Li4Ag2ZnGe (R3m)

The starting structure is that of Li2AgAl (F-43m), with Al replaced by equal parts of Zn and Ge in one ordered arrangement.

The geometry is from PBEsol (VASP, 520 eV cutoff) under symmetry constraints. Values from the machine-learned potential SevenNet-0 follow a separate relaxation.

Computing times, on virtual CPUs of a shared server
Method | k-points | One run
PBEsol (VASP) | 10×10×10 | 3.4 min on 1 CPU
r2SCAN (VASP) | 10×10×10 | 6.5 min on 2 CPUs
SevenNet-0 | n/a | under 1 s on 1 CPU
One run is the wall time to compute the 8-atom cell from scratch, at fixed geometry with those k-points, plus any analysis of its bands, orbitals and charges, which differs between methods.

The density of states is a broadened average over interpolated bands, and can be 20% or more from the value at the Fermi level itself. The k-mesh alone can make changes of about 3% in the density of states, so its trend here is hardly resolved.

data_Li4Ag2ZnGe
_symmetry_space_group_name_H-M 'R3m'
_symmetry_Int_Tables_number 160
_cell_length_a 4.374
_cell_length_b 4.374
_cell_length_c 21.408
_cell_angle_alpha 90
_cell_angle_beta 90
_cell_angle_gamma 120
loop_
_atom_site_label
_atom_site_fract_x
_atom_site_fract_y
_atom_site_fract_z
Li1 0 0 0.1261
Li2 0 0 0.7516
Li3 0 0 0.6248
Li4 0 0 0.2484
Zn1 0 0 0.9993
Ge1 0 0 0.5007
Ag1 0 0 0.3753
Ag2 0 0 0.8739

Formation energy (eV/atom): PBEsol gives −0.279, SevenNet-0 gives −0.284
Volume per atom (Å³): PBEsol gives 14.78, SevenNet-0 gives 15.84
Bulk modulus (GPa): SevenNet-0 gives 45
Density of states at E_F (states/eV per atom): PBEsol gives 0.26

It has no band gap in PBEsol.

At 0 K, SevenNet-0 finds no imaginary vibration in a supercell of 32 atoms.